AlPt2In (Pmm2)

AlPt2In was modelled from MgPt2In (Pmm2) by replacing Mg by Al.

The geometry is from r2SCAN (our DFT code, 500 eV cutoff) under symmetry constraints. Values from the hybrid HSE06 (our DFT code), PBEsol (our DFT code) and the machine-learned potential PET-OMat-S follow a separate relaxation.

Computing times, on virtual CPUs of a shared AMD EPYC server
Method | k-points | One run
r2SCAN (our DFT code) | 12×8×8 | 84 s on 1 CPU
PBEsol (our DFT code) | 12×8×8 | 55 s on 1 CPU
SCAN (VASP) | 12×8×8 | not given
HISS (our DFT code) | 10×7×7 | 46 s on 4 CPUs
HSE06 (our DFT code) | 10×7×7 | 45 s on 4 CPUs
PET-OMat-S | n/a | under 1 s on 1 CPU
One run is the wall time to compute the 4-atom cell from scratch, at fixed geometry with those k-points, plus any analysis of its bands, orbitals and charges, which differs between methods.

The cell's proportions changed by 63% as it relaxed. A machine-learned potential finds that this structure, once disturbed, distorts and gains at least 77 meV per atom. The Fermi velocity is from interpolated bands, which at times puts it 10 to 20% too low. HSE06 tends to make a metal's bands too wide and its moments too large, so a GGA is often nearer to measurement. The density of states is a broadened average over interpolated bands, and can be 20% or more from the value at the Fermi level itself.

The crystal is orthorhombic, Pmm2 (No. 25), with a = 2.861 Å, b = 3.864 Å, c = 6.670 Å. Its sites are Al 1a (0, 0, 0.100); In 1b (0, 1/2, 0.615); Pt 1c (1/2, 0, 0.410), 1d (1/2, 1/2, 0.973).

At 0 K, r2SCAN finds a vibration that is very soft or unstable, though BEEF-vdW in the program VASP finds no imaginary vibration at the zone centre.

Formation energy (eV/atom): r2SCAN gives −0.722, HSE06 gives −0.783, PBEsol gives −0.603, PET-OMat-S gives −0.642
Volume per atom (Å³): r2SCAN gives 18.43, HSE06 gives 18.37, PBEsol gives 18.16, PET-OMat-S gives 18.93
Density of states at E_F (states/eV per atom): r2SCAN gives 0.31, HSE06 gives 0.27, PBEsol gives 0.32
Highest phonon at Γ (cm⁻¹): r2SCAN gives 312, PBEsol gives 314, PET-OMat-S gives 309
Mean Fermi velocity (10⁵ m/s): r2SCAN gives 8.6, HSE06 gives 9.4, PBEsol gives 8.4

It has no band gap in r2SCAN, and the states at the Fermi level are mainly Pt d, Al p and In p. It has none in HISS or HSE06 either.